Relaxed structures: AuHO

Biaxial strain was applied to AuHO in the (100) plane. Positive strain is tensile. The atoms and the rest of the lattice relaxed, so that the only stress is the imposed one.

AuHO (Aem2), unstable to distortion according to a learned potential, relaxed in PBE+D3(BJ) (GPAW) (doubtful):
{"group": "Aem2", "cell": {"a": 4.096, "b": 6.513, "c": 5.69}, "sites": [["Au", "4b", 0.5, 0, 0.4019], ["H", "4c", 0.0646, 0.25, 0.5495], ["O", "4c", 0.1736, 0.25, 0.3949]]}

AuHO (Aem2), unstable to distortion according to a learned potential, relaxed in r2SCAN+D3(BJ) (VASP):
{"group": "Aem2", "cell": {"a": 4.033, "b": 6.479, "c": 5.669}, "sites": [["Au", "4b", 0.5, 0, 0.0967], ["H", "4c", 0.0613, 0.25, 0.4536], ["O", "4c", 0.1817, 0.25, 0.6034]]}

AuHO (Aem2), -0.8% biaxial strain in the (100) plane, relaxed in PBE+D3(BJ) (GPAW) (doubtful):
{"group": "Aem2", "cell": {"a": 4.127, "b": 6.457, "c": 5.645}, "sites": [["Au", "4b", 0.5, 0, 0.0987], ["H", "4c", 0.0639, 0.25, 0.4493], ["O", "4c", 0.1708, 0.25, 0.6057]]}

AuHO (Aem2), -0.8% biaxial strain in the (100) plane, relaxed in r2SCAN+D3(BJ) (VASP):
{"group": "Aem2", "cell": {"a": 4.08, "b": 6.396, "c": 5.623}, "sites": [["Au", "4b", 0.5, 0, 0.0972], ["H", "4c", 0.0606, 0.25, 0.4523], ["O", "4c", 0.1778, 0.25, 0.6042]]}

AuHO (Aem2), -1.6% biaxial strain in the (100) plane, relaxed in PBE+D3(BJ) (GPAW) (doubtful):
{"group": "Aem2", "cell": {"a": 4.154, "b": 6.405, "c": 5.599}, "sites": [["Au", "4b", 0.5, 0, 0.4008], ["H", "4c", 0.0629, 0.25, 0.5518], ["O", "4c", 0.1682, 0.25, 0.3937]]}

AuHO (Aem2), -1.6% biaxial strain in the (100) plane, relaxed in r2SCAN+D3(BJ) (VASP):
{"group": "Aem2", "cell": {"a": 4.109, "b": 6.345, "c": 5.578}, "sites": [["Au", "4b", 0.5, 0, 0.0977], ["H", "4c", 0.06, 0.25, 0.4511], ["O", "4c", 0.1751, 0.25, 0.6049]]}

AuHO (Aem2), -2.4% biaxial strain in the (100) plane, relaxed in PBE+D3(BJ) (GPAW) (doubtful):
{"group": "Aem2", "cell": {"a": 4.183, "b": 6.352, "c": 5.554}, "sites": [["Au", "4b", 0.5, 0, 0.4003], ["H", "4c", 0.0622, 0.25, 0.553], ["O", "4c", 0.1656, 0.25, 0.393]]}

AuHO (Aem2), -2.4% biaxial strain in the (100) plane, relaxed in r2SCAN+D3(BJ) (VASP):
{"group": "Aem2", "cell": {"a": 4.139, "b": 6.293, "c": 5.533}, "sites": [["Au", "4b", 0.5, 0, 0.0983], ["H", "4c", 0.0595, 0.25, 0.4499], ["O", "4c", 0.1725, 0.25, 0.6055]]}

AuHO (Aem2), -2.4% biaxial strain in the (100) plane, other dimensions held, relaxed in PBE+D3(BJ) (GPAW) (doubtful):
{"group": "Aem2", "cell": {"a": 4.098, "b": 6.352, "c": 5.554}, "sites": [["Au", "4b", 0.5, 0, 0.3995], ["H", "4c", 0.0564, 0.25, 0.5537], ["O", "4c", 0.1601, 0.25, 0.393]]}

AuHO (Aem2), -2.4% biaxial strain in the (100) plane, other dimensions held, relaxed in r2SCAN+D3(BJ) (VASP):
{"group": "Aem2", "cell": {"a": 4.049, "b": 6.293, "c": 5.533}, "sites": [["Au", "4b", 0.5, 0, 0.0992], ["H", "4c", 0.0534, 0.25, 0.449], ["O", "4c", 0.1666, 0.25, 0.6056]]}
